Relaxed structures from a DFT study of interstitial Ti in Cu2O (Pn-3m)

They can include metastable forms and reference structures, such as a clean host or a free molecule. Learned potentials proposed many of the starting structures, and made any amorphous part.

A periodic cell (Cu36O18Ti, charge +4), relaxed in r2SCAN:
55
Lattice="0 -4.2466 -8.4931 -8.4931 0 4.2466 -4.2466 8.4931 0" pbc="T T T"
O -3.246 0.944 -7.33
Cu -4.183 -2.157 -6.48
Cu -6.537 4.204 -6.413
Cu -2.098 -0.129 -6.335
Cu -4.491 1.879 -6.305
O -5.107 -0.971 -5.378
O -9.749 3.082 -5.368
O -1.073 -1.256 -5.269
O -5.527 3.087 -5.325
Cu -8.508 4.213 -4.551
Cu -6.348 -1.997 -4.482
Cu -2.32 -2.302 -4.33
Cu -4.434 4.158 -4.261
Cu -8.211 -4.074 -4.232
Cu -8.456 -0.047 -4.152
Cu -4.013 0.05 -4.244
Cu -10.756 2.08 -4.167
Cu -6.528 2.079 -4.142
O -2.96 1.233 -3.246
O -7.019 -3.085 -3.089
O -7.83 5.292 -3.115
O -7.472 0.999 -2.983
Cu -3.279 -1.454 -2.165
Cu -4.19 2.176 -2.207
Ti -9.539 5.339 -2.176
Cu -8.377 -2.217 -2.07
Cu -6.31 -0.132 -2.08
Cu -1.824 0.312 -2.092
Cu -8.573 2.216 -2.116
Cu -11.512 3.633 -2.058
Cu -6.5 4.321 -2.143
Cu -4.298 6.386 -2.111
O -9.574 3.611 -1.283
O -5.284 -1.48 -1.211
O -5.333 3.23 -1.202
O -5.136 7.622 -0.989
Cu -4.246 -0.236 -0.172
Cu -2.105 2.105 -0.058
Cu -6.394 2.173 -0.128
Cu -10.5 2.39 -0.115
Cu -8.483 -0.108 -0.03
Cu -4.271 4.217 -0.043
Cu -6.27 6.508 -0.005
Cu -8.428 4.209 0.135
Cu -10.699 6.354 0.153
O -3.254 0.972 0.868
O -7.441 1.093 0.94
O -11.835 5.201 1.074
O -7.347 5.405 1.05
Cu -6.459 -0.051 2.004
Cu -8.397 2.199 2.078
Cu -10.649 4.231 2.135
Cu -6.298 4.263 2.075
Cu -8.582 6.337 2.079
O -9.494 3.212 3.177

A periodic cell (Cu36O18Ti, charge +2), relaxed in r2SCAN:
55
Lattice="0 -4.2466 -8.4931 -8.4931 0 4.2466 -4.2466 8.4931 0" pbc="T T T"
O -3.298 0.842 -7.298
Cu -4.21 -2.2 -6.503
Cu -6.529 4.151 -6.469
Cu -2.129 -0.196 -6.295
Cu -6.213 0.004 -6.269
Cu -4.423 1.919 -6.282
O -5.041 -1.051 -5.309
O -5.497 3.104 -5.33
O -1.12 -1.28 -5.182
Cu -8.867 3.872 -4.598
Cu -6.4 -1.979 -4.452
Cu -2.371 -2.365 -4.264
Cu -4.388 4.175 -4.298
Cu -8.105 -3.943 -4.186
Cu -8.507 -0.049 -4.159
Cu -3.957 -0.005 -4.193
Cu -10.864 1.954 -4.205
Cu -6.525 2.04 -4.219
O -7.945 4.981 -3.487
O -2.921 1.251 -3.276
O -3.425 5.261 -3.137
O -6.95 -3.025 -2.959
O -7.505 1.018 -3.029
Cu -4.172 2.2 -2.277
Cu -8.631 2.207 -2.154
Ti -9.248 5.318 -2.201
Cu -6.423 -0.158 -2.089
Cu -1.759 0.397 -2.097
Cu -11.315 3.601 -2.133
Cu -4.399 6.464 -2.078
Cu -8.346 -2.165 -1.979
Cu -3.126 -1.511 -2.031
Cu -6.377 4.814 -1.832
O -5.355 3.243 -1.321
O -5.376 -1.465 -1.224
O -9.402 3.655 -1.176
O -5.059 7.796 -0.919
Cu -4.316 -0.267 -0.177
Cu -6.385 2.222 -0.195
Cu -2.174 2.107 -0.059
Cu -10.452 2.453 -0.094
Cu -4.304 4.152 -0.075
Cu -8.522 -0.045 -0.041
Cu -8.138 4.295 0.094
Cu -10.838 6.368 0.068
Cu -6.137 6.557 0.072
O -3.293 0.92 0.847
O -7.471 1.201 0.891
O -7.179 5.437 1.208
Cu -6.56 -0.061 1.889
Cu -8.598 6.241 2.047
Cu -8.396 2.282 2.096
Cu -10.737 4.259 2.147
O -10.007 7.09 2.884
O -9.573 3.232 3.179

A periodic cell (Cu36O18Ti, charge +3, atomic moments summing to 0.9 μB), relaxed in r2SCAN:
55
Lattice="0 -4.2466 -8.4931 -8.4931 0 4.2466 -4.2466 8.4931 0" pbc="T T T"
O -3.25 0.938 -7.331
Cu -4.181 -2.159 -6.479
Cu -6.544 4.201 -6.406
Cu -2.1 -0.131 -6.338
Cu -4.5 1.874 -6.308
O -5.1 -0.963 -5.392
O -9.755 3.072 -5.382
O -1.081 -1.25 -5.262
O -5.53 3.084 -5.322
Cu -8.506 4.201 -4.553
Cu -6.344 -1.989 -4.487
Cu -2.321 -2.306 -4.33
Cu -4.005 0.053 -4.251
Cu -8.199 -4.062 -4.231
Cu -10.762 2.077 -4.174
Cu -6.538 2.079 -4.15
Cu -4.437 4.154 -4.249
Cu -8.457 -0.05 -4.15
O -2.953 1.233 -3.244
O -7.031 -3.064 -3.085
O -7.818 5.28 -3.118
O -7.471 0.998 -2.987
Cu -3.274 -1.449 -2.167
Cu -4.184 2.173 -2.208
Ti -9.535 5.335 -2.176
Cu -6.297 -0.131 -2.103
Cu -1.812 0.318 -2.083
Cu -8.578 2.213 -2.134
Cu -11.523 3.632 -2.059
Cu -6.492 4.335 -2.126
Cu -4.313 6.39 -2.085
Cu -8.369 -2.217 -2.038
O -9.576 3.586 -1.289
O -5.286 -1.461 -1.212
O -5.328 3.222 -1.202
O -5.131 7.636 -0.966
Cu -4.231 -0.222 -0.191
Cu -2.103 2.112 -0.057
Cu -6.392 2.169 -0.129
Cu -10.5 2.38 -0.121
Cu -8.487 -0.106 -0.026
Cu -4.273 4.212 -0.042
Cu -6.269 6.507 0.003
Cu -8.415 4.192 0.117
Cu -10.703 6.346 0.146
O -3.248 0.974 0.868
O -7.442 1.094 0.939
O -11.853 5.21 1.093
O -7.351 5.397 1.055
Cu -6.462 -0.052 2
Cu -8.393 2.203 2.081
Cu -10.653 4.239 2.136
Cu -6.301 4.266 2.078
Cu -8.593 6.328 2.067
O -9.495 3.217 3.174

A periodic cell (Cu80O40Ti, charge +2), relaxed in r2SCAN:
121
Lattice="4.2466 8.4931 8.4931 8.4931 -4.2466 8.4931 4.2466 8.4931 -8.4931" pbc="T T T"
Cu 6.611 6.67 -4.33
Cu 4.341 8.478 -4.243
Cu 6.223 10.796 -4.192
O 5.644 5.387 -3.365
O 5.303 9.585 -3.122
Cu 2.181 4.299 -2.191
Cu 4.503 6.317 -2.24
Cu 8.666 6.445 -2.175
Cu 6.43 4.252 -2.1
Cu 6.461 8.532 -2.144
Cu 8.507 10.619 -2.122
O 7.181 11.58 -1.272
O 3.232 3.233 -1.115
O 7.559 7.46 -1.12
O 7.194 3.107 -0.831
Cu 2.001 2.231 -0.135
Cu 6.48 6.375 -0.079
Cu 6.228 10.569 -0.055
Cu 8.22 12.571 -0.121
Cu 4.349 4.233 -0.022
Cu 4.318 8.411 0.021
Cu 8.543 8.533 0.012
Cu 0.231 0.081 0.142
Cu 6.029 1.916 0.133
Cu 8.42 4.197 0.051
Cu 10.711 6.325 0.051
O 5.402 5.347 1.023
O 9.56 5.293 1.036
O 5.279 9.531 1.132
O 9.524 9.647 1.101
O 9.304 13.479 1.056
O 1.489 1.049 1.269
Ti 3.443 1.008 1.966
Cu 2.136 4.147 2.034
Cu 8.484 2.208 2.097
Cu 10.699 4.285 2.093
Cu 6.642 4.549 2.147
Cu 12.924 6.336 2.132
Cu 4.27 6.358 2.082
Cu 8.541 6.404 2.125
Cu 10.624 8.554 2.092
Cu 8.349 14.68 2.083
Cu 6.371 8.479 2.184
Cu 8.446 10.694 2.175
Cu 10.568 12.694 2.159
Cu 6.416 0.611 2.374
Cu 5.267 2.652 2.392
O 3.14 2.82 2.897
O 11.774 7.476 3.041
O 3.381 -0.566 3.112
O 11.775 3.203 3.143
O 7.647 3.424 3.242
O 7.4 7.359 3.233
O 7.429 11.839 3.213
O 11.73 11.796 3.267
Cu 8.502 0.066 4.147
Cu 4.013 4.062 4.084
Cu 10.693 2.165 4.236
Cu 6.172 6.309 4.182
Cu 10.791 6.436 4.192
Cu 8.474 8.481 4.225
Cu 12.722 8.579 4.19
Cu 6.376 10.712 4.216
Cu 8.648 12.83 4.216
Cu 4.613 0.136 4.349
Cu 8.822 4.351 4.286
Cu 10.639 10.691 4.273
Cu 12.838 12.861 4.281
Cu 6.685 2.275 4.394
O 5.028 5.19 5.163
O 5.304 9.596 5.218
O 9.577 1.102 5.259
O 9.557 9.558 5.256
O 13.624 9.73 5.329
O 9.906 5.35 5.38
O 5.602 1.203 5.503
Cu 6.189 8.27 6.133
Cu 14.674 8.512 6.225
Cu 8.531 2.182 6.346
Cu 6.161 4.169 6.253
Cu 8.519 6.17 6.253
Cu 4.097 6.324 6.336
Cu 8.51 10.68 6.269
Cu 8.6 -2.148 6.43
Cu 10.867 4.165 6.406
Cu 10.554 8.467 6.359
Cu 6.568 0.036 6.542
Cu 12.679 6.353 6.454
Cu 12.532 10.648 6.509
Cu 15.031 12.792 6.463
O 6.994 6.857 7.003
O 7.363 3.226 7.341
O 11.888 3.006 7.405
O 11.532 7.387 7.487
O 7.592 -1.107 7.556
O 16.071 11.745 7.585
Cu 7.926 7.895 8.194
Cu 6.033 5.899 8.268
Cu 10.73 2.092 8.506
Cu 6.359 2.159 8.478
Cu 8.405 4.212 8.5
Cu 10.478 6.265 8.499
Cu 12.561 8.521 8.517
Cu 14.845 10.69 8.501
Cu 8.62 0.031 8.572
O 8.874 9.144 9.119
O 13.715 9.586 9.483
O 9.613 1.161 9.633
O 9.417 5.262 9.63
Cu 6.129 7.392 10.127
Cu 10.577 4.234 10.633
Cu 12.686 6.426 10.586
Cu 14.787 8.549 10.592
Cu 8.525 2.217 10.687
Cu 8.399 6.422 10.667
O 11.613 7.572 11.544
O 11.667 3.138 11.647
Cu 12.73 4.239 12.681
Cu 10.681 6.465 12.678
Cu 10.552 2.185 12.762
O 9.758 5.343 13.821

A periodic cell (Cu80O40Ti, charge +3, atomic moments summing to 0.9 μB), relaxed in r2SCAN:
121
Lattice="4.2466 8.4931 8.4931 8.4931 -4.2466 8.4931 4.2466 8.4931 -8.4931" pbc="T T T"
Cu 5.497 7.793 -6.328
Cu 6.498 6.582 -4.353
Cu 6.289 10.768 -4.117
O 5.522 5.382 -3.3
O 5.198 9.542 -3.225
Cu 4.392 6.361 -2.203
Cu 8.58 6.451 -2.248
Cu 6.38 8.531 -2.228
Cu 8.496 10.636 -2.207
Cu 2.223 4.296 -2.064
Cu 6.454 4.257 -2.147
O 7.55 7.551 -1.198
O 7.345 11.646 -1.181
O 3.384 3.281 -1.051
Cu 2.087 2.191 -0.258
Cu 6.495 6.504 -0.112
Cu 8.383 12.69 -0.07
Cu 0.179 0.123 0.018
Cu 8.499 4.223 -0.006
Cu 4.445 4.347 0.03
Cu 10.696 6.404 -0.002
Cu 4.277 8.486 -0.031
Cu 8.571 8.554 -0.034
Cu 6.309 10.622 -0.049
Cu 10.59 10.656 0.003
O 9.58 5.345 1
O 5.485 5.494 1.049
O 5.294 9.567 1.066
O 9.588 9.573 1.112
O 9.405 13.693 1.088
O 1.405 1.089 1.166
O 4.996 1.068 1.209
Ti 3.18 1.107 2.068
Cu 8.507 2.154 2.068
Cu 5.137 2.894 2.116
Cu 2.284 4.173 2.062
Cu 10.593 4.257 2.086
Cu 6.693 4.581 2.127
Cu 8.554 6.432 2.101
Cu 4.31 6.457 2.103
Cu 6.381 8.518 2.123
Cu 10.647 8.459 2.131
Cu 10.584 12.702 2.113
Cu 12.856 6.297 2.15
Cu 8.513 10.646 2.163
Cu 8.188 14.594 2.165
O 3.168 -0.685 2.966
O 3.251 2.859 2.994
O 11.711 7.343 3.15
O 11.525 3.11 3.196
O 7.554 3.295 3.17
O 7.422 7.421 3.186
O 11.715 11.706 3.168
O 7.457 11.751 3.203
Cu 6.468 2.224 4.229
Cu 4.177 4.082 4.153
Cu 12.627 4.181 4.238
Cu 6.288 6.377 4.22
Cu 8.489 8.499 4.221
Cu 12.746 8.451 4.201
Cu 10.657 10.647 4.245
Cu 6.391 10.668 4.235
Cu 8.591 12.798 4.238
Cu 12.789 12.761 4.227
Cu 8.484 0.024 4.277
Cu 10.511 2.093 4.343
Cu 8.546 4.311 4.342
Cu 10.63 6.359 4.279
Cu 4.32 -0.082 4.372
O 5.134 5.294 5.193
O 5.414 1.122 5.28
O 9.585 9.547 5.265
O 5.302 9.601 5.271
O 13.714 9.597 5.272
O 13.889 13.791 5.284
O 9.504 1.023 5.441
O 9.574 5.376 5.428
Cu 6.241 4.298 6.298
Cu 4.177 6.385 6.344
Cu 14.801 8.485 6.253
Cu 8.576 -2.082 6.423
Cu 6.469 0.085 6.398
Cu 8.432 2.171 6.412
Cu 10.639 4.228 6.409
Cu 12.622 6.312 6.39
Cu 8.374 6.364 6.418
Cu 6.295 8.525 6.384
Cu 10.545 8.505 6.439
Cu 8.595 10.635 6.367
Cu 12.655 10.604 6.404
Cu 14.941 12.773 6.414
O 11.772 3.13 7.37
O 7.322 3.272 7.392
O 7.522 -0.998 7.472
O 7.263 7.398 7.47
O 11.587 7.399 7.475
O 11.594 11.623 7.527
O 16.019 11.758 7.523
Cu 8.575 8.467 8.271
Cu 8.632 0.015 8.534
Cu 10.723 2.117 8.501
Cu 8.387 4.277 8.505
Cu 6.185 6.342 8.547
Cu 10.498 6.376 8.547
Cu 12.656 8.489 8.501
Cu 10.453 10.512 8.514
Cu 14.868 10.666 8.484
O 13.781 9.554 9.496
O 9.684 1.077 9.614
O 9.446 5.303 9.615
Cu 8.559 2.134 10.63
Cu 10.571 4.249 10.634
Cu 12.73 6.405 10.609
Cu 8.383 6.479 10.553
Cu 14.821 8.476 10.592
Cu 10.534 8.568 10.646
O 11.673 7.515 11.64
O 11.668 3.181 11.669
Cu 10.59 2.128 12.723
Cu 12.734 4.261 12.719
Cu 10.63 6.419 12.695

A periodic cell (Cu36O18Ti, charge +3, atomic moments summing to 0.9 μB), relaxed in r2SCAN:
55
Lattice="0 -4.2466 -8.4931 -8.4931 0 4.2466 -4.2466 8.4931 0" pbc="T T T"
O -3.304 1.083 -7.612
Cu -4.4 2.227 -6.644
Cu -2.235 0.045 -6.513
Cu -6.54 4.379 -6.444
Cu -4.474 -2.052 -6.34
Cu -6.478 0.014 -6.311
O -5.39 3.319 -5.479
O -9.618 3.305 -5.373
O -5.424 -0.999 -5.17
O -1.065 -0.647 -5.171
Cu -3.366 2.462 -4.516
Cu -4.433 4.53 -4.402
Cu -10.649 2.192 -4.31
Cu -6.255 2.152 -4.304
Cu -8.458 4.234 -4.277
Cu -1.973 -2.01 -4.216
Cu -4.155 -0.033 -4.209
Cu -12.66 4.297 -4.154
Cu -6.459 -2.141 -4.123
Cu -8.405 0.061 -4.136
O -2.818 0.977 -3.288
O -7.208 5.196 -3.305
O -7.22 1.071 -3.145
O -7.446 -3.176 -2.929
Cu -8.376 2.236 -2.24
Cu -6.271 4.045 -2.198
Cu -8.251 6.242 -2.212
Cu -6.218 -0.122 -2.118
Cu -4.046 1.91 -2.122
Cu -4.122 6.311 -2.131
Cu -8.524 -1.907 -2.017
Cu -2.097 -0.172 -1.951
Cu -10.67 4.046 -1.962
O -5.12 -1.27 -1.138
O -5.266 2.913 -1.13
O -9.601 2.868 -0.903
O -5.141 7.334 -0.95
Cu -6.48 1.991 -0.074
Cu -4.299 4.133 -0.126
Cu -10.343 6.074 -0.062
Cu -7.641 -0.724 0.018
Cu -4.245 -0.057 -0.042
Ti -9.54 1.132 0.024
Cu -6.34 6.28 0.009
Cu -2.231 2.23 0.107
Cu -8.572 4.092 0.096
O -7.773 1.079 0.95
O -3.418 1.176 1.038
O -11.62 5.222 0.984
O -7.518 5.284 1.04
Cu -8.557 6.436 2.072
Cu -6.581 0.12 2.16
Cu -10.616 4.209 2.171
Cu -8.445 2.157 2.389
O -9.567 3.271 3.373

A periodic cell (Cu36O18Ti, charge +3, atomic moments summing to 0.9 μB), relaxed in r2SCAN:
55
Lattice="0 -4.2466 -8.4931 -8.4931 0 4.2466 -4.2466 8.4931 0" pbc="T T T"
O -3.227 1.001 -7.331
Cu -4.323 -2.353 -6.617
Cu -6.558 4.053 -6.569
Cu -6.342 -0.076 -6.316
Cu -2.057 0.035 -6.265
Cu -4.324 2.089 -6.338
O -5.13 -1.161 -5.391
O -9.76 3.153 -5.358
O -5.398 3.224 -5.37
Cu -8.494 4.162 -4.466
Cu -6.25 -2.153 -4.281
Cu -1.948 -2.089 -4.335
Cu -4.277 4.233 -4.277
Cu -4.049 -0.16 -4.227
Cu -10.758 2.123 -4.196
Cu -6.298 2.137 -4.174
Cu -2.315 2.111 -4.105
Cu -8.484 0.177 -4.043
O -7.248 5.124 -3.5
O -7.407 -3.176 -3.239
O -7.263 1.09 -3.002
Cu -1.03 0.307 -2.894
O -3.115 0.84 -2.856
Cu -8.4 6.047 -2.387
Cu -4.248 2.253 -2.171
Cu -6.338 4.163 -2.201
Cu -4.392 6.469 -2.193
Cu -8.313 -2.029 -2.097
Cu -6.098 -0.08 -2.116
Cu -10.615 4.259 -2.117
Cu -8.467 2.104 -1.997
O -4.709 -1.102 -1.213
Ti -3.07 -0.101 -1.151
O -5.59 7.511 -1.07
O -9.34 -0.927 -1.003
O -9.69 3.107 -1
O -5.397 3.145 -0.979
Cu -7.671 -0.257 -0.198
Cu -10.425 6.228 -0.205
Cu -0.101 -0.002 0.035
Cu -8.609 4.208 0.042
Cu -6.584 2.177 0.124
Cu -2.285 2.262 0.077
Cu -4.339 4.217 0.098
Cu -6.276 6.152 0.081
Cu -5.312 0.021 0.41
O -3.315 0.768 0.609
O -11.747 5.418 0.971
O -7.492 5.22 1.139
O -7.777 1.287 1.309
Cu -8.643 6.338 2.084
Cu -10.782 4.414 2.179
Cu -6.699 0.095 2.314
Cu -8.663 2.498 2.382
O -9.755 3.528 3.45

A periodic cell (Cu36O18Ti, charge +4), relaxed in HSE06:
55
Lattice="0 -4.2466 -8.4931 -8.4931 0 4.2466 -4.2466 8.4931 0" pbc="T T T"
O -3.245 0.97 -7.339
Cu -4.193 -2.148 -6.477
Cu -6.295 0.026 -6.413
Cu -6.502 4.204 -6.419
Cu -2.102 -0.108 -6.339
Cu -4.488 1.889 -6.316
O -5.104 -0.961 -5.377
O -9.755 3.073 -5.4
O -1.082 -1.249 -5.283
O -5.489 3.105 -5.319
Cu -8.549 4.176 -4.521
Cu -6.298 -1.991 -4.448
Cu -2.321 -2.294 -4.322
Cu -8.222 -4.067 -4.245
Cu -8.467 -0.032 -4.163
Cu -4.035 0.074 -4.248
Cu -10.747 2.058 -4.205
Cu -6.492 2.073 -4.154
Cu -4.431 4.164 -4.229
O -2.974 1.22 -3.241
O -6.984 -3.103 -3.077
O -7.874 5.286 -3.106
O -7.465 1.005 -3.007
Cu -3.302 -1.447 -2.155
Cu -4.194 2.156 -2.188
Ti -9.539 5.33 -2.173
Cu -8.37 -2.195 -2.082
Cu -6.314 -0.141 -2.099
Cu -1.835 0.304 -2.111
Cu -8.563 2.229 -2.138
Cu -11.505 3.621 -2.058
Cu -6.512 4.302 -2.144
Cu -4.313 6.382 -2.108
O -9.564 3.643 -1.278
O -5.283 -1.521 -1.223
O -5.338 3.221 -1.191
O -5.157 7.628 -1.011
Cu -4.293 -0.225 -0.13
Cu -8.504 -0.083 -0.061
Cu -6.383 2.148 -0.125
Cu -10.488 2.382 -0.094
Cu -2.109 2.099 -0.036
Cu -4.274 4.215 -0.035
Cu -6.252 6.514 -0.003
Cu -8.4 4.264 0.108
Cu -10.71 6.31 0.138
O -3.258 0.965 0.899
O -7.454 1.091 0.935
O -11.833 5.193 1.099
O -7.324 5.421 1.052
Cu -6.455 -0.041 1.99
Cu -8.408 2.199 2.07
Cu -8.562 6.335 2.083
Cu -10.648 4.21 2.152
O -9.489 3.192 3.187

A periodic cell (Cu36O18Ti, charge +3, net moment 1 μB), relaxed in HSE06:
55
Lattice="0 -4.2466 -8.4931 -8.4931 0 4.2466 -4.2466 8.4931 0" pbc="T T T"
O -3.244 0.981 -7.351
Cu -4.207 -2.15 -6.466
Cu -6.486 4.206 -6.422
Cu -2.117 -0.105 -6.345
Cu -4.502 1.87 -6.319
O -5.144 -0.982 -5.369
O -9.715 3.084 -5.388
O -1.091 -1.223 -5.278
O -5.469 3.111 -5.319
Cu -8.508 4.18 -4.494
Cu -6.343 -2.014 -4.431
Cu -2.298 -2.274 -4.305
Cu -4.066 0.058 -4.252
Cu -8.253 -4.076 -4.24
Cu -8.478 -0.024 -4.181
Cu -10.732 2.063 -4.219
Cu -6.476 2.068 -4.171
Cu -4.417 4.181 -4.227
O -2.989 1.195 -3.244
O -7.082 -3.119 -3.071
O -7.768 5.297 -3.112
O -7.458 1.003 -3.034
Cu -4.186 2.158 -2.193
Ti -9.537 5.322 -2.168
Cu -8.392 -2.179 -2.072
Cu -3.305 -1.445 -2.142
Cu -6.314 -0.126 -2.113
Cu -1.83 0.312 -2.105
Cu -8.554 2.204 -2.149
Cu -11.511 3.611 -2.057
Cu -6.488 4.284 -2.14
Cu -4.297 6.399 -2.107
O -9.583 3.535 -1.278
O -5.255 -1.42 -1.225
O -5.324 3.21 -1.182
O -5.173 7.616 -1.004
Cu -4.283 -0.193 -0.118
Cu -6.375 2.143 -0.112
Cu -10.504 2.345 -0.097
Cu -8.505 -0.068 -0.05
Cu -2.118 2.117 -0.042
Cu -4.266 4.216 -0.038
Cu -6.262 6.493 0.009
Cu -8.422 4.217 0.088
Cu -10.687 6.359 0.116
O -3.247 0.981 0.908
O -7.447 1.09 0.953
O -7.345 5.383 1.037
O -11.817 5.235 1.078
Cu -6.432 -0.027 2.016
Cu -8.415 2.2 2.074
Cu -10.65 4.236 2.131
Cu -6.318 4.253 2.081
Cu -8.554 6.325 2.078
O -9.507 3.205 3.173

A periodic cell (Cu36O18Ti, charge +2), relaxed in HSE06:
55
Lattice="0 -4.2466 -8.4931 -8.4931 0 4.2466 -4.2466 8.4931 0" pbc="T T T"
O -3.263 0.909 -7.283
Cu -4.234 -2.221 -6.511
Cu -6.495 4.196 -6.466
Cu -2.141 -0.169 -6.281
Cu -6.187 0.003 -6.264
Cu -4.395 1.951 -6.261
O -5.048 -1.065 -5.309
O -5.439 3.162 -5.334
O -1.162 -1.276 -5.178
Cu -9.062 3.918 -4.645
Cu -6.337 -1.965 -4.361
Cu -2.422 -2.364 -4.266
Cu -10.864 1.93 -4.283
Cu -8.183 -3.953 -4.165
Cu -8.503 0.005 -4.165
Cu -3.996 0.018 -4.204
Cu -6.439 2.107 -4.191
Cu -4.389 4.201 -4.247
O -8.109 5.036 -3.592
O -2.922 1.234 -3.289
O -7.465 1.067 -3.065
O -7.034 -3.012 -2.973
Cu -4.151 2.155 -2.244
Cu -11.251 3.603 -2.162
Ti -9.244 5.318 -2.226
Cu -6.411 -0.143 -2.135
Cu -1.807 0.35 -2.11
Cu -8.473 2.307 -2.14
Cu -4.368 6.442 -2.084
Cu -8.423 -2.14 -2.019
Cu -3.075 -1.634 -1.896
Cu -6.363 4.674 -1.821
O -5.406 -1.469 -1.254
O -5.282 3.194 -1.231
O -9.385 3.69 -1.202
O -5.086 7.76 -0.95
Cu -4.386 -0.245 -0.188
Cu -6.368 2.175 -0.169
Cu -8.586 -0.024 -0.065
Cu -10.388 2.437 -0.073
Cu -2.167 2.082 -0.034
Cu -4.266 4.15 -0.006
Cu -10.804 6.282 0.039
Cu -8.161 4.381 0.094
Cu -6.05 6.546 0.153
O -3.315 0.897 0.843
O -7.527 1.199 0.87
O -11.875 5.237 1.131
O -7.139 5.442 1.234
Cu -6.598 -0.071 1.83
Cu -8.572 6.245 2.04
Cu -8.451 2.279 2.058
Cu -10.691 4.224 2.159
O -10.042 7.056 2.79
O -9.547 3.21 3.22

A periodic cell (Cu36O18Ti, charge +4), relaxed in DD-RSH-CAM:
55
Lattice="0 -4.2466 -8.4931 -8.4931 0 4.2466 -4.2466 8.4931 0" pbc="T T T"
O -3.25 0.992 -7.344
Cu -4.186 -2.141 -6.478
Cu -6.283 0.033 -6.409
Cu -6.478 4.204 -6.418
Cu -2.107 -0.09 -6.344
Cu -4.495 1.889 -6.314
O -5.088 -0.955 -5.381
O -9.77 3.065 -5.42
O -1.081 -1.232 -5.297
O -5.472 3.115 -5.309
Cu -8.564 4.16 -4.526
Cu -6.279 -1.978 -4.446
Cu -8.215 -4.071 -4.263
Cu -2.326 -2.287 -4.332
Cu -4.036 0.086 -4.255
Cu -8.472 -0.029 -4.174
Cu -10.752 2.051 -4.227
Cu -6.484 2.071 -4.16
Cu -4.432 4.165 -4.21
O -2.985 1.212 -3.229
O -6.949 -3.11 -3.07
O -7.909 5.284 -3.096
O -7.468 1.007 -3.026
Cu -4.198 2.148 -2.17
Ti -9.538 5.328 -2.175
Cu -8.361 -2.179 -2.094
Cu -3.296 -1.43 -2.148
Cu -6.321 -0.147 -2.109
Cu -1.837 0.306 -2.117
Cu -8.564 2.239 -2.149
Cu -11.52 3.605 -2.052
Cu -6.523 4.287 -2.143
Cu -4.319 6.373 -2.111
O -9.56 3.678 -1.278
O -5.286 -1.555 -1.23
O -5.344 3.212 -1.179
O -5.172 7.623 -1.029
Cu -4.308 -0.23 -0.101
Cu -8.514 -0.067 -0.077
Cu -6.381 2.133 -0.128
Cu -10.481 2.387 -0.074
Cu -2.104 2.091 -0.025
Cu -4.277 4.211 -0.028
Cu -6.244 6.523 0.005
Cu -8.38 4.282 0.113
Cu -10.725 6.294 0.143
O -3.248 0.962 0.92
O -7.458 1.089 0.93
O -11.838 5.175 1.112
O -7.308 5.438 1.062
Cu -6.464 -0.039 1.984
Cu -8.409 2.194 2.063
Cu -8.557 6.335 2.084
Cu -10.65 4.193 2.163
O -9.482 3.175 3.189

A periodic cell (Cu36O18Ti, charge +3, net moment 1 μB), relaxed in DD-RSH-CAM:
55
Lattice="0 -4.2466 -8.4931 -8.4931 0 4.2466 -4.2466 8.4931 0" pbc="T T T"
O -3.265 0.994 -7.404
Cu -4.223 -2.159 -6.468
Cu -2.146 -0.087 -6.382
Cu -6.46 4.201 -6.384
Cu -4.477 1.898 -6.332
O -5.144 -0.978 -5.387
O -9.687 3.072 -5.418
O -1.109 -1.193 -5.304
O -5.445 3.089 -5.285
Cu -6.366 -2.011 -4.457
Cu -8.491 4.16 -4.484
Cu -2.283 -2.208 -4.26
Cu -4.06 0.054 -4.284
Cu -10.713 2.052 -4.261
Cu -8.2 -4.111 -4.216
Cu -8.553 -0.024 -4.179
Cu -6.491 2.054 -4.161
Cu -4.402 4.172 -4.212
O -3.02 1.17 -3.225
O -7.755 5.311 -3.12
O -7.064 -3.101 -3.046
O -7.515 0.992 -3.048
Cu -4.207 2.12 -2.185
Cu -8.557 2.216 -2.151
Cu -6.483 4.258 -2.159
Ti -9.516 5.323 -2.208
Cu -8.393 -2.174 -2.062
Cu -3.358 -1.394 -2.089
Cu -6.375 -0.13 -2.104
Cu -1.818 0.299 -2.13
Cu -4.273 6.409 -2.102
Cu -11.46 3.606 -2.005
O -5.271 -1.439 -1.26
O -9.522 3.583 -1.291
O -5.342 3.164 -1.182
O -5.142 7.638 -1.012
Cu -4.364 -0.174 -0.071
Cu -8.537 -0.04 -0.06
Cu -6.391 2.109 -0.105
Cu -10.452 2.322 -0.062
Cu -4.286 4.199 -0.061
Cu -2.153 2.105 -0.015
Cu -6.217 6.522 0.011
Cu -8.343 4.236 0.071
Cu -10.7 6.351 0.092
O -3.254 0.955 0.956
O -7.468 1.08 0.974
O -7.297 5.425 1.04
O -11.816 5.233 1.088
Cu -6.425 -0.028 2.019
Cu -8.44 2.197 2.072
Cu -10.665 4.228 2.143
Cu -6.284 4.267 2.053
Cu -8.524 6.33 2.059
O -9.539 3.177 3.168
